Relaxed structures from a DFT study of S on O's site in Y3Al5O12 (Ia-3d)

They can include metastable forms and reference structures, such as a clean host or a free molecule. Learned potentials proposed many of the starting structures, and made any amorphous part.

A periodic cell (Al20O47SY12, charge +3, net moment 1 μB), relaxed in HSE06:
80
Lattice="6.0052 6.0052 -6.0052 6.0052 6.0052 6.0052 6.0052 -6.0052 -6.0052" pbc="T T T"
Al 12 0.02 -11.96
O 11.642 0.657 -10.223
Al 10.498 0.044 -9.058
Al 9.105 2.919 -9.086
O 13.264 2.417 -8.612
O 9.387 1.229 -8.352
Al 12.055 2.993 -7.47
O 8.296 3.531 -7.234
O 7.844 -0.342 -6.605
O 6.685 -4.216 -6.375
O 12.538 4.314 -6.385
O 11.534 1.77 -6.241
Al 9.043 -1.483 -6
Al 6.038 -0.021 -6.027
Y 9.01 1.498 -5.968
Y 15.072 4.519 -6.017
Al 8.924 4.518 -5.885
O 6.622 1.782 -5.63
O 10.306 -0.337 -5.405
O 13.889 6.398 -5.388
O 7.766 5.657 -5.267
O 8.432 -2.563 -4.75
O 14.421 2.653 -4.825
O 9.614 3.386 -4.798
Y 6.034 -2.99 -4.488
Al 5.987 2.99 -4.499
Y 11.872 3.277 -4.482
O 11.586 5.525 -4.295
O 6.404 -0.595 -4.218
O 8.683 1.199 -3.606
O 15.366 4.847 -3.636
O 9.377 7.255 -3.592
O 4.722 2.396 -3.365
O 7.211 3.559 -3.363
O 13.247 8.407 -3.374
Y 4.574 0.046 -3.174
Al 9.014 -2.963 -2.976
Al 7.533 0.005 -2.994
Al 8.998 2.986 -2.961
Al 15.012 3.16 -3.02
Y 7.509 6 -3.004
Al 10.497 6.04 -2.985
Y 13.511 6.07 -2.98
Y 10.543 -0.007 -2.932
O 13.214 3.688 -2.666
O 4.827 -2.478 -2.599
O 10.793 2.409 -2.625
O 9.387 4.792 -2.426
O 8.683 -1.173 -2.348
O 5.595 5.353 -1.877
O 6.346 0.604 -1.793
O 11.657 6.603 -1.79
Y 6.004 2.973 -1.518
Al 12.043 2.997 -1.501
Y 11.944 8.945 -1.488
O 8.392 2.633 -1.202
O 3.538 3.308 -1.217
O 9.626 8.649 -1.214
O 3.576 -0.284 -1.053
O 7.785 6.342 -0.683
O 10.266 0.367 -0.632
O 11.438 4.213 -0.363
Al 5.979 5.93 -0.23
Al 8.994 7.486 -0.06
Al 6.218 0.115 0.01
Al 9.078 1.515 -0.033
Y 9.019 4.494 0.003
Y 3 1.562 0.188
O 6.588 4.245 0.343
O 5.413 1.78 0.352
O 11.383 10.218 0.394
O 10.218 6.374 0.565
O 9.686 2.606 1.183
Al 6.025 3.028 1.505
S 7.165 6.982 2.076
O 8.778 4.678 2.411
O 4.809 3.632 2.64
O 8.282 7.107 3.24
Al 8.072 5.266 3.891
O 6.386 5.354 4.283

A periodic cell (Al20O47SY12, charge +2), relaxed in HSE06:
80
Lattice="6.0052 6.0052 -6.0052 6.0052 6.0052 6.0052 6.0052 -6.0052 -6.0052" pbc="T T T"
O 11.617 0.599 -10.252
Al 10.464 -0.036 -9.09
Al 9.045 2.975 -9.008
Al 9.019 -2.989 -8.824
O 13.239 2.409 -8.653
O 9.363 1.181 -8.438
Al 12.045 3.017 -7.514
O 8.392 3.386 -7.222
O 7.824 -0.353 -6.601
O 6.6 -4.233 -6.389
O 11.378 1.821 -6.402
O 12.667 4.23 -6.356
Al 11.969 -0.019 -6.238
Al 6.017 -0.02 -6.015
Y 8.991 1.513 -6.013
Al 8.996 4.513 -6.008
Y 15.019 4.555 -6.019
Al 9.036 -1.458 -5.946
O 6.588 1.786 -5.634
O 10.293 -0.313 -5.361
O 7.793 5.66 -5.443
O 13.799 6.382 -5.391
O 8.418 -2.606 -4.769
O 14.1 2.121 -4.769
O 9.539 3.382 -4.781
Y 6.014 -3.007 -4.52
Al 5.969 3.001 -4.511
Y 11.738 3.288 -4.517
S 12.964 0.98 -4.309
O 6.382 -0.607 -4.23
O 11.624 5.486 -4.208
O 15.318 4.715 -3.665
O 8.635 1.205 -3.617
O 9.364 7.232 -3.575
O 4.718 2.416 -3.396
O 7.188 3.589 -3.373
O 13.221 8.423 -3.369
Y 7.496 5.967 -3.079
Al 8.989 -2.988 -3.001
Y 4.565 -0.015 -3.028
Al 7.499 0.008 -3.017
Y 10.445 0 -2.953
Al 8.959 2.986 -2.982
Al 10.489 6.031 -2.968
Y 13.495 6.031 -2.994
O 13.214 3.577 -2.684
O 4.828 -2.411 -2.644
O 10.75 2.38 -2.637
O 8.647 -1.183 -2.384
O 9.389 4.767 -2.431
O 2.771 1.202 -2.193
O 5.584 5.358 -1.883
O 6.374 0.621 -1.803
O 11.637 6.623 -1.775
Y 6.003 2.995 -1.507
Al 12.005 2.969 -1.525
Y 12.005 8.986 -1.496
O 8.37 2.632 -1.208
O 9.578 8.684 -1.154
O 3.636 3.423 -1.15
O 7.799 6.3 -0.812
O 4.256 -0.408 -0.561
O 10.184 0.359 -0.616
O 11.425 4.203 -0.393
Al 9.024 7.377 -0.174
Al 6.025 0.049 -0.017
Al 11.987 0.015 0.013
Al 8.99 1.513 0.005
Y 9.012 4.467 -0.012
Y 3.071 1.524 0.085
O 5.414 1.817 0.366
O 6.588 4.261 0.351
O 11.386 10.231 0.364
O 10.204 6.329 0.566
O 9.616 2.639 1.201
Al 6.007 3.04 1.507
O 8.72 4.755 2.495
O 4.78 3.62 2.655
Al 7.746 5.852 3.418
O 6.311 5.379 4.22

A periodic cell (Al20O47SY12, charge +1, net moment 1 μB), relaxed in HSE06:
80
Lattice="6.0052 6.0052 -6.0052 6.0052 6.0052 6.0052 6.0052 -6.0052 -6.0052" pbc="T T T"
O 11.632 0.609 -10.254
Al 10.479 -0.017 -9.086
Al 9.043 2.973 -9.019
O 13.239 2.406 -8.671
O 9.369 1.194 -8.438
Al 12.036 3.011 -7.534
O 8.407 3.382 -7.225
O 7.81 -0.354 -6.623
O 6.6 -4.237 -6.403
O 11.368 1.816 -6.428
O 12.636 4.234 -6.389
Al 11.963 -0.03 -6.237
Al 9.019 -1.484 -6.01
Y 9.005 1.503 -6.018
Al 9.006 4.508 -6.007
Y 15 4.493 -5.995
Al 17.994 6 -5.988
O 6.603 1.783 -5.647
O 10.26 -0.344 -5.426
O 7.8 5.653 -5.432
O 13.797 6.371 -5.408
O 8.418 -2.617 -4.801
O 14.377 2.502 -4.777
O 9.57 3.378 -4.789
Y 6.014 -3.008 -4.533
Al 5.992 2.99 -4.514
Y 11.807 3.261 -4.527
S 12.75 0.853 -4.262
O 6.388 -0.608 -4.24
O 11.631 5.479 -4.22
O 15.342 4.761 -3.654
O 8.648 1.197 -3.623
O 9.375 7.231 -3.609
O 4.773 2.389 -3.385
O 7.211 3.591 -3.384
O 13.219 8.419 -3.377
Y 7.512 5.99 -3.067
Al 9.004 -2.996 -3.017
Y 4.559 -0.01 -3.041
Al 7.509 -0.003 -3.025
Al 2.991 2.985 -2.964
Al 8.978 2.991 -2.991
Al 10.496 6.034 -2.983
Y 13.508 6.019 -3.002
Y 10.466 -0.006 -2.942
O 4.828 -2.412 -2.668
O 13.197 3.608 -2.679
O 10.747 2.402 -2.63
O 8.648 -1.2 -2.397
O 9.383 4.785 -2.428
O 2.753 1.173 -2.238
O 5.61 5.362 -1.895
O 6.38 0.612 -1.814
O 11.645 6.615 -1.788
Y 6 2.983 -1.529
Al 12.004 2.981 -1.528
Y 11.99 8.978 -1.501
O 8.382 2.627 -1.219
O 3.609 3.395 -1.218
O 9.605 8.652 -1.211
O 7.807 6.344 -0.774
O 4.247 -0.397 -0.581
O 10.195 0.343 -0.617
O 11.419 4.206 -0.388
Al 9.004 7.451 -0.076
Al 6.021 0.041 -0.029
Y 3.057 1.521 0.034
Al 8.996 1.498 -0.01
Y 9.004 4.486 -0.021
Al 12.017 5.989 -0.017
O 5.412 1.813 0.348
O 6.6 4.235 0.313
O 11.381 10.212 0.378
O 10.206 6.339 0.575
O 9.614 2.63 1.189
Al 6.013 3.035 1.487
O 8.719 4.741 2.471
O 4.792 3.629 2.628
Al 7.716 5.828 3.379
O 6.331 5.331 4.269

A periodic cell (Al20O47SY12), relaxed in HSE06:
80
Lattice="6.0052 6.0052 -6.0052 6.0052 6.0052 6.0052 6.0052 -6.0052 -6.0052" pbc="T T T"
O 11.643 0.624 -10.235
Al 10.491 0.005 -9.057
Al 9.037 2.98 -9.002
O 13.233 2.405 -8.671
O 9.371 1.211 -8.422
Al 12.031 3.01 -7.532
O 8.416 3.372 -7.207
O 7.779 -0.356 -6.63
O 6.609 -4.232 -6.392
O 11.36 1.81 -6.442
O 12.62 4.231 -6.388
Al 11.946 -0.044 -6.206
Al 8.984 -1.501 -6.038
Y 9.009 1.494 -6.003
Al 9.013 4.5 -5.988
Y 15.013 4.488 -5.99
Al 5.997 5.993 -5.965
O 6.596 1.783 -5.638
O 10.209 -0.371 -5.49
O 7.81 5.646 -5.396
O 13.797 6.375 -5.403
O 8.405 -2.625 -4.807
O 14.501 2.676 -4.807
O 9.599 3.368 -4.78
Y 6.013 -3.002 -4.53
Al 5.996 2.987 -4.496
Y 11.888 3.194 -4.518
O 6.382 -0.601 -4.233
S 12.56 0.742 -4.224
O 11.639 5.459 -4.211
O 8.648 1.198 -3.612
O 15.354 4.806 -3.611
O 9.381 7.231 -3.616
O 4.796 2.379 -3.36
O 7.222 3.587 -3.375
O 13.214 8.421 -3.368
Al 9.007 -2.997 -3.012
Y 4.546 -0.002 -3.024
Al 7.509 -0.006 -3.017
Al 8.994 2.999 -2.985
Y 7.524 6.003 -3.036
Al 10.498 6.028 -2.986
Y 13.508 6.019 -2.994
Y 10.469 -0.001 -2.899
O 4.827 -2.405 -2.666
O 13.206 3.608 -2.662
O 10.744 2.429 -2.602
O 8.625 -1.219 -2.393
O 9.375 4.796 -2.415
O 2.739 1.169 -2.259
O 5.627 5.361 -1.886
O 6.381 0.605 -1.8
O 11.636 6.614 -1.784
Y 6.005 2.972 -1.521
Al 12.007 2.99 -1.516
Y 11.979 8.981 -1.49
O 8.386 2.631 -1.21
O 3.597 3.374 -1.229
O 9.613 8.64 -1.229
O 7.806 6.367 -0.747
O 4.239 -0.395 -0.578
O 10.215 0.361 -0.591
O 11.41 4.211 -0.374
Al 6.017 0.025 -0.012
Y 3.045 1.513 0.021
Al 9 1.503 -0.001
Y 8.985 4.511 -0.007
Al 12 5.998 -0.011
Al 8.98 7.5 -0.019
O 6.608 4.2 0.295
O 5.406 1.802 0.357
O 11.382 10.212 0.41
O 10.193 6.355 0.596
O 9.608 2.636 1.201
Al 6.008 3.033 1.489
O 8.714 4.74 2.482
O 4.791 3.629 2.628
Al 9.004 8.998 2.997
Al 7.668 5.844 3.339
O 6.358 5.304 4.336

A periodic cell (Al20O47SY12, charge -1, net moment 1 μB), relaxed in HSE06:
80
Lattice="6.0052 6.0052 -6.0052 6.0052 6.0052 6.0052 6.0052 -6.0052 -6.0052" pbc="T T T"
O 11.651 0.643 -10.233
Al 10.494 0.01 -9.067
Al 9.03 2.989 -8.997
O 13.227 2.383 -8.683
O 9.375 1.218 -8.439
Al 12.033 3.008 -7.543
O 8.441 3.367 -7.206
O 7.776 -0.357 -6.642
O 11.361 1.801 -6.461
O 6.631 -4.222 -6.392
O 12.604 4.229 -6.403
Al 11.929 -0.05 -6.215
Al 8.978 -1.51 -6.057
Y 15.077 4.487 -6.064
Y 9.012 1.492 -5.994
Al 9.015 4.505 -5.999
Al 6.008 6.003 -5.961
O 6.587 1.782 -5.643
O 10.205 -0.387 -5.534
O 7.824 5.651 -5.379
O 13.798 6.38 -5.42
O 8.387 -2.632 -4.826
O 14.514 2.671 -4.817
O 9.604 3.378 -4.783
Y 6.013 -3 -4.532
Al 6.013 2.983 -4.499
Y 11.902 3.18 -4.533
O 6.374 -0.593 -4.253
S 12.538 0.718 -4.22
O 11.636 5.462 -4.224
O 8.648 1.195 -3.614
O 15.36 4.811 -3.603
O 9.376 7.221 -3.641
O 4.807 2.378 -3.368
O 7.235 3.581 -3.374
O 13.214 8.432 -3.38
Al 8.998 -3.008 -3.025
Y 4.549 -0.004 -3.035
Al 7.505 -0.005 -3.039
Al 9.007 2.986 -2.99
Al 15.015 3.012 -3.033
Y 7.52 6.002 -3.042
Al 10.495 6.028 -2.996
Y 13.514 6.037 -3.015
Y 10.482 -0.084 -2.843
O 4.834 -2.399 -2.677
O 13.21 3.61 -2.669
O 10.75 2.464 -2.599
O 8.564 -1.249 -2.419
O 9.371 4.799 -2.415
O 2.755 1.181 -2.283
O 5.629 5.356 -1.899
O 6.38 0.604 -1.818
O 11.632 6.599 -1.798
Y 6.011 2.967 -1.531
Al 12.015 2.992 -1.518
Y 11.915 9.047 -1.494
O 9.586 8.575 -1.257
O 8.386 2.631 -1.214
O 3.6 3.368 -1.243
O 7.794 6.35 -0.745
O 4.239 -0.389 -0.59
O 10.243 0.421 -0.565
O 11.414 4.211 -0.377
Al 6.027 0.014 -0.029
Y 3.047 1.512 0.005
Al 8.999 1.514 0.007
Y 8.983 4.508 -0.017
Al 11.998 6.009 -0.031
Al 8.962 7.485 -0.017
O 5.412 1.793 0.338
O 6.61 4.191 0.281
O 11.402 10.237 0.457
O 10.184 6.345 0.59
O 9.604 2.655 1.201
Al 6.012 3.021 1.473
O 8.72 4.746 2.475
O 4.766 3.599 2.567
Al 7.683 5.866 3.314
O 6.431 5.323 4.362

A periodic cell (Al20O47SY12, charge +6), relaxed in DD-RSH-CAM:
80
Lattice="6.0052 6.0052 -6.0052 6.0052 6.0052 6.0052 6.0052 -6.0052 -6.0052" pbc="T T T"
O 11.562 0.653 -10.275
Al 10.452 0.101 -9.064
Al 9.052 -2.686 -8.921
O 13.221 2.322 -8.574
O 9.316 1.221 -8.33
Al 12.002 2.957 -7.47
O 8.236 3.519 -7.269
O 7.75 -0.34 -6.638
O 6.633 -4.249 -6.432
O 12.423 4.292 -6.363
Al 11.684 -0.098 -6.201
O 11.459 1.744 -6.237
Al 8.9 -1.482 -5.972
Y 8.879 1.515 -5.997
Al 8.812 4.532 -5.952
Y 15.056 4.457 -6.044
Al 6.063 -0.092 -5.944
O 6.59 1.79 -5.608
O 10.134 -0.339 -5.389
O 13.86 6.341 -5.412
O 7.675 5.656 -5.316
O 8.328 -2.582 -4.756
O 9.459 3.452 -4.755
O 14.37 2.672 -4.701
Y 5.987 -3.025 -4.501
Al 5.951 3.005 -4.497
Y 11.67 3.34 -4.484
O 6.407 -0.669 -4.191
O 11.507 5.539 -4.228
O 9.309 7.283 -3.735
O 8.615 1.092 -3.608
O 15.322 4.906 -3.619
O 13.178 8.38 -3.396
O 4.691 2.483 -3.326
O 7.218 3.553 -3.342
Y 7.403 6.014 -3.178
Y 4.583 -0.003 -3.146
Al 15.076 8.88 -3.07
Al 8.942 -2.984 -3.015
Al 7.485 -0.086 -2.961
Al 8.86 2.733 -3.001
Y 13.452 6.079 -2.984
Al 10.436 6.196 -3.021
Y 10.463 -0.116 -2.941
O 10.7 2.47 -2.661
O 13.181 3.607 -2.685
O 4.792 -2.515 -2.611
O 8.631 -1.247 -2.332
O 5.616 5.46 -1.884
O 6.326 0.584 -1.795
O 9.176 5.635 -1.808
O 11.476 6.72 -1.713
Y 5.986 2.977 -1.509
Al 11.991 2.976 -1.517
Y 11.954 9.009 -1.504
O 9.603 8.619 -1.256
O 3.397 -0.252 -1.151
O 8.4 2.643 -1.212
O 3.499 3.369 -1.178
O 10.207 0.32 -0.682
Al 9.63 7.007 -0.72
O 11.416 4.175 -0.374
Al 11.936 0.026 -0.012
Al 6.211 0.114 -0.006
Al 9.042 1.456 -0.048
Y 2.937 1.577 0.123
Y 8.985 4.377 0.169
O 5.414 1.769 0.326
O 6.473 4.32 0.352
O 7.856 6.58 0.357
O 11.358 10.217 0.372
O 10.343 6.263 0.64
O 9.63 2.523 1.189
Al 5.963 3.018 1.493
S 7.618 7.412 1.588
O 8.739 4.585 2.383
O 4.748 3.615 2.615
O 8.339 6.957 2.822
Al 7.999 5.26 3.776
O 6.344 5.376 4.19

A periodic cell (Al20O47SY12, charge +5, net moment 1 μB), relaxed in DD-RSH-CAM:
80
Lattice="6.0052 6.0052 -6.0052 6.0052 6.0052 6.0052 6.0052 -6.0052 -6.0052" pbc="T T T"
Al 11.994 0.028 -11.979
O 11.616 0.652 -10.246
Al 10.474 0.071 -9.083
Al 9.11 -2.686 -8.801
O 13.244 2.409 -8.597
O 9.355 1.235 -8.384
Al 12.04 2.988 -7.472
O 8.236 3.521 -7.206
O 7.825 -0.358 -6.603
O 6.7 -4.231 -6.386
O 12.55 4.291 -6.361
Al 11.898 -0.091 -6.274
O 11.529 1.77 -6.234
Y 8.951 1.49 -5.969
Y 15.091 4.556 -6.04
Al 9.01 -1.464 -5.921
Al 8.861 4.512 -5.867
O 6.556 1.768 -5.626
O 10.27 -0.315 -5.387
O 13.891 6.388 -5.396
O 7.731 5.654 -5.256
O 14.204 2.256 -4.903
O 9.551 3.378 -4.797
O 8.407 -2.579 -4.72
Y 6.036 -3.01 -4.495
Al 5.946 2.991 -4.501
Y 11.732 3.328 -4.508
O 11.565 5.521 -4.301
O 6.388 -0.601 -4.218
O 8.66 1.19 -3.595
O 15.338 4.851 -3.646
O 9.343 7.23 -3.542
O 4.649 2.456 -3.355
O 7.175 3.525 -3.359
O 13.228 8.418 -3.376
Y 4.584 -0.017 -3.148
Al 8.974 -2.963 -2.975
Al 7.514 -0.002 -2.995
Al 8.959 2.954 -2.971
Y 7.464 5.953 -3.028
Al 10.475 6.015 -2.992
Y 13.485 6.107 -2.999
Y 10.497 -0.043 -2.938
O 10.857 2.348 -2.679
O 13.268 3.578 -2.728
O 4.804 -2.475 -2.601
O 9.381 4.754 -2.448
O 8.662 -1.175 -2.348
O 5.545 5.359 -1.905
O 6.325 0.578 -1.792
O 11.623 6.587 -1.799
Y 6.022 2.954 -1.499
Al 12.069 2.961 -1.518
Y 11.92 8.933 -1.494
O 8.405 2.604 -1.216
O 9.591 8.681 -1.194
O 3.493 -0.301 -1.054
O 3.568 3.346 -1.103
O 7.751 6.268 -0.674
O 10.248 0.352 -0.63
O 11.462 4.18 -0.394
Al 9.063 7.34 -0.299
Al 6.234 0.113 0.009
Al 9.073 1.501 -0.034
Y 9.025 4.43 -0.024
Al 12.036 5.954 -0.028
Y 3.012 1.543 0.244
O 5.428 1.762 0.361
O 6.528 4.257 0.351
O 11.371 10.216 0.373
O 10.197 6.325 0.532
O 9.66 2.605 1.17
Al 5.997 3.026 1.511
S 7.569 7.168 1.954
O 8.732 4.693 2.423
O 4.774 3.603 2.643
Al 9.094 2.905 2.888
O 8.353 7.155 3.212
Al 8.051 5.157 3.937
O 6.383 5.401 4.227

A periodic cell (Al20O47SY12, charge +4), relaxed in DD-RSH-CAM:
80
Lattice="6.0052 6.0052 -6.0052 6.0052 6.0052 6.0052 6.0052 -6.0052 -6.0052" pbc="T T T"
Al 12.004 0.036 -11.972
O 11.626 0.644 -10.234
Al 10.485 0.049 -9.072
Al 9.072 -2.763 -8.837
O 13.265 2.431 -8.603
O 9.37 1.224 -8.376
Al 12.062 2.995 -7.463
O 8.267 3.549 -7.231
O 7.844 -0.344 -6.582
O 6.688 -4.214 -6.369
O 12.559 4.303 -6.361
O 11.554 1.773 -6.238
Al 6.04 -0.034 -6.027
Y 8.981 1.506 -5.968
Y 15.091 4.542 -6.027
Al 9.037 -1.461 -5.936
Al 8.893 4.517 -5.884
O 6.587 1.785 -5.628
O 10.295 -0.309 -5.392
O 13.904 6.392 -5.394
O 7.753 5.661 -5.275
O 14.233 2.342 -4.894
O 9.584 3.384 -4.806
O 8.432 -2.565 -4.725
Y 6.038 -2.995 -4.479
Al 5.972 3.003 -4.502
Y 11.799 3.292 -4.483
O 11.593 5.533 -4.289
O 6.397 -0.581 -4.209
O 8.675 1.204 -3.591
O 15.353 4.823 -3.638
O 9.367 7.247 -3.558
O 4.687 2.454 -3.358
O 7.195 3.541 -3.357
O 13.241 8.421 -3.374
Y 4.573 0.048 -3.167
Al 3.102 -3.086 -3.089
Al 8.999 -2.955 -2.971
Al 7.529 0.009 -2.989
Al 8.986 2.979 -2.957
Y 7.488 5.97 -3.023
Al 10.492 6.029 -2.989
Y 13.508 6.086 -2.984
Y 10.519 -0.01 -2.935
O 13.255 3.648 -2.678
O 4.825 -2.492 -2.586
O 10.818 2.399 -2.637
O 9.393 4.774 -2.453
O 8.683 -1.161 -2.348
O 5.568 5.361 -1.891
O 6.34 0.592 -1.788
O 11.651 6.592 -1.798
Y 6.028 2.971 -1.501
Al 12.063 2.986 -1.503
Y 11.951 8.948 -1.492
O 8.408 2.631 -1.196
O 9.609 8.678 -1.192
O 3.571 3.343 -1.127
O 3.535 -0.284 -1.047
O 7.778 6.287 -0.732
O 10.255 0.358 -0.621
O 11.467 4.2 -0.368
Al 5.948 5.931 -0.256
Al 9.039 7.381 -0.226
Al 6.24 0.115 0.016
Al 9.082 1.514 -0.027
Y 9.016 4.471 0.015
Y 3.014 1.558 0.228
O 5.44 1.776 0.36
O 6.557 4.262 0.356
O 11.393 10.226 0.373
O 10.216 6.347 0.531
O 9.673 2.611 1.18
Al 6.016 3.031 1.512
S 7.462 7.194 1.954
O 8.784 4.684 2.431
O 4.799 3.616 2.647
O 8.374 7.171 3.232
Al 8.075 5.258 3.898
O 6.393 5.417 4.229

A periodic cell (Al20O47SY12, charge +3, net moment 1 μB), relaxed in DD-RSH-CAM:
80
Lattice="6.0052 6.0052 -6.0052 6.0052 6.0052 6.0052 6.0052 -6.0052 -6.0052" pbc="T T T"
Al 12.001 0.019 -11.953
O 11.637 0.649 -10.222
Al 10.497 0.047 -9.059
Al 9.107 2.913 -9.093
O 13.264 2.436 -8.613
O 9.377 1.224 -8.371
Al 12.055 2.996 -7.47
O 8.28 3.526 -7.228
O 7.841 -0.341 -6.592
O 6.673 -4.211 -6.375
O 12.527 4.314 -6.381
O 11.543 1.773 -6.248
Al 9.039 -1.483 -6.003
Al 6.035 -0.021 -6.023
Y 9.005 1.488 -5.968
Y 15.085 4.524 -6.021
Al 8.897 4.517 -5.892
O 6.603 1.783 -5.629
O 10.295 -0.332 -5.431
O 13.904 6.395 -5.404
O 7.761 5.661 -5.263
O 8.447 -2.567 -4.755
O 14.456 2.652 -4.82
O 9.595 3.387 -4.811
Y 6.034 -2.989 -4.486
Al 5.985 2.987 -4.494
Y 11.856 3.286 -4.487
O 11.598 5.537 -4.29
O 6.399 -0.578 -4.208
O 8.692 1.198 -3.594
O 15.367 4.849 -3.625
O 9.378 7.255 -3.586
O 4.727 2.405 -3.352
O 7.21 3.542 -3.361
O 13.24 8.413 -3.375
Y 4.568 0.049 -3.168
Al 9.013 -2.961 -2.977
Al 7.538 0.008 -2.993
Al 8.999 2.99 -2.96
Al 15.022 3.175 -3.014
Y 7.51 6.004 -3.004
Al 10.5 6.043 -2.99
Y 13.513 6.066 -2.979
Y 10.549 -0.009 -2.919
O 13.217 3.671 -2.671
O 4.829 -2.504 -2.601
O 10.797 2.43 -2.629
O 8.689 -1.168 -2.361
O 9.386 4.799 -2.446
O 5.598 5.372 -1.884
O 6.35 0.594 -1.792
O 11.659 6.592 -1.794
Y 6.013 2.973 -1.519
Al 12.045 3.003 -1.502
Y 11.937 8.946 -1.484
O 8.413 2.639 -1.202
O 3.527 3.308 -1.213
O 9.609 8.648 -1.211
O 3.538 -0.284 -1.052
O 7.785 6.337 -0.68
O 10.272 0.371 -0.623
O 11.455 4.215 -0.359
Al 5.969 5.933 -0.243
Al 8.993 7.48 -0.06
Al 6.24 0.119 0.012
Al 9.083 1.517 -0.035
Y 9.017 4.491 0.002
Y 3.001 1.561 0.191
O 5.434 1.782 0.347
O 6.571 4.246 0.338
O 11.388 10.213 0.403
O 10.209 6.364 0.561
O 9.675 2.608 1.178
Al 6.024 3.03 1.504
S 7.189 6.99 2.069
O 8.789 4.665 2.432
O 4.811 3.619 2.642
O 8.277 7.085 3.234
Al 8.067 5.244 3.898
O 6.391 5.355 4.299

A periodic cell (Al20O47SY12, charge +2), relaxed in DD-RSH-CAM:
80
Lattice="6.0052 6.0052 -6.0052 6.0052 6.0052 6.0052 6.0052 -6.0052 -6.0052" pbc="T T T"
O 11.618 0.583 -10.254
Al 10.463 -0.03 -9.091
Al 9.044 2.981 -9.005
Al 9.029 -2.976 -8.802
O 13.239 2.426 -8.656
O 9.357 1.182 -8.456
Al 12.044 3.014 -7.516
O 8.407 3.376 -7.212
O 7.827 -0.349 -6.584
O 6.582 -4.231 -6.384
O 11.386 1.819 -6.409
O 12.653 4.224 -6.354
Al 11.959 -0.025 -6.25
Al 6.016 -0.018 -6.014
Y 8.992 1.516 -6.012
Al 8.997 4.51 -6.007
Y 15.019 4.558 -6.026
Al 9.034 -1.459 -5.942
O 6.568 1.789 -5.637
O 7.8 5.662 -5.455
O 10.285 -0.311 -5.375
O 13.8 6.381 -5.407
O 8.434 -2.61 -4.768
O 14.091 2.092 -4.794
O 9.533 3.379 -4.784
Y 6.014 -3.005 -4.516
Al 5.967 3.002 -4.513
Y 11.731 3.292 -4.52
S 12.954 0.977 -4.324
O 6.379 -0.59 -4.226
O 11.63 5.492 -4.201
O 8.637 1.204 -3.601
O 15.317 4.72 -3.65
O 9.362 7.227 -3.56
O 4.718 2.435 -3.392
O 7.186 3.575 -3.373
O 13.218 8.439 -3.364
Y 7.494 5.962 -3.078
Al 8.988 -2.988 -3
Y 4.567 -0.014 -3.024
Al 7.499 0.01 -3.015
Al 8.96 2.986 -2.983
Al 10.492 6.029 -2.97
Y 13.499 6.034 -2.998
Y 10.44 0.003 -2.942
O 13.221 3.559 -2.683
O 4.832 -2.425 -2.647
O 10.755 2.401 -2.638
O 8.648 -1.179 -2.395
O 9.387 4.769 -2.447
O 2.781 1.206 -2.195
O 5.582 5.367 -1.892
O 6.371 0.606 -1.802
O 11.641 6.609 -1.78
Y 6.008 2.991 -1.509
Al 12.011 2.97 -1.524
Y 12.007 8.991 -1.494
O 8.385 2.634 -1.209
O 3.629 3.424 -1.138
O 9.561 8.68 -1.15
O 7.8 6.287 -0.814
O 10.18 0.359 -0.603
O 4.256 -0.407 -0.539
O 11.445 4.201 -0.39
Al 9.018 7.364 -0.187
Al 6.026 0.046 -0.015
Al 11.99 0.015 0.014
Al 8.989 1.515 0.005
Y 9.013 4.465 -0.022
Y 3.082 1.521 0.089
O 6.571 4.252 0.344
O 5.428 1.817 0.366
O 11.399 10.231 0.362
O 10.198 6.32 0.545
O 9.598 2.648 1.197
Al 6.006 3.039 1.509
O 8.729 4.761 2.531
O 4.782 3.607 2.658
Al 7.747 5.872 3.413
O 6.319 5.398 4.22

A periodic cell (Al20O47SY12, charge +1, net moment 1 μB), relaxed in DD-RSH-CAM:
80
Lattice="6.0052 6.0052 -6.0052 6.0052 6.0052 6.0052 6.0052 -6.0052 -6.0052" pbc="T T T"
Al 11.992 -0.006 -11.992
O 11.633 0.593 -10.255
Al 10.477 -0.019 -9.09
Al 9.043 2.975 -9.018
O 13.239 2.424 -8.675
O 9.364 1.189 -8.46
Al 12.036 3.01 -7.536
O 8.423 3.372 -7.218
O 7.811 -0.352 -6.61
O 6.582 -4.235 -6.4
O 11.376 1.816 -6.436
O 12.626 4.227 -6.384
Al 11.955 -0.031 -6.247
Al 9.018 -1.484 -6.01
Y 9.006 1.502 -6.019
Al 9.005 4.505 -6.007
Y 15.003 4.5 -6.004
O 6.584 1.783 -5.647
O 10.255 -0.344 -5.45
O 7.805 5.652 -5.442
O 13.799 6.369 -5.424
O 8.434 -2.62 -4.804
O 14.399 2.493 -4.775
O 9.56 3.374 -4.79
Y 6.016 -3.008 -4.535
Al 5.99 2.989 -4.512
Y 11.794 3.27 -4.523
S 12.753 0.863 -4.27
O 6.387 -0.592 -4.237
O 11.633 5.489 -4.214
O 8.651 1.196 -3.608
O 15.338 4.761 -3.647
O 9.375 7.23 -3.593
O 4.772 2.404 -3.381
O 7.208 3.573 -3.381
O 13.215 8.434 -3.376
Y 7.514 5.988 -3.066
Al 9.003 -2.994 -3.017
Y 4.56 -0.011 -3.04
Al 7.511 -0.002 -3.024
Al 2.994 2.989 -2.951
Al 8.977 2.989 -2.99
Al 10.496 6.034 -2.983
Y 13.505 6.02 -3.002
Y 10.463 -0.003 -2.932
O 4.832 -2.427 -2.672
O 13.197 3.595 -2.677
O 10.748 2.421 -2.628
O 8.648 -1.198 -2.411
O 9.382 4.785 -2.445
O 2.758 1.17 -2.236
O 5.608 5.375 -1.902
O 6.378 0.597 -1.815
O 11.645 6.603 -1.79
Y 6.001 2.982 -1.529
Al 12.005 2.982 -1.526
Y 11.992 8.979 -1.5
O 8.393 2.63 -1.218
O 3.596 3.393 -1.214
O 9.589 8.655 -1.206
O 7.81 6.342 -0.774
O 4.249 -0.402 -0.558
O 10.192 0.343 -0.605
O 11.435 4.205 -0.386
Al 9.005 7.446 -0.083
Al 6.023 0.039 -0.029
Y 3.064 1.516 0.039
Al 8.995 1.5 -0.011
Y 9.003 4.486 -0.031
Al 12.017 5.989 -0.017
O 5.425 1.814 0.347
O 6.585 4.232 0.309
O 11.396 10.209 0.378
O 10.201 6.332 0.558
O 9.597 2.638 1.183
Al 6.012 3.036 1.486
O 8.722 4.744 2.502
O 4.796 3.617 2.631
Al 7.714 5.841 3.378
O 6.337 5.346 4.273
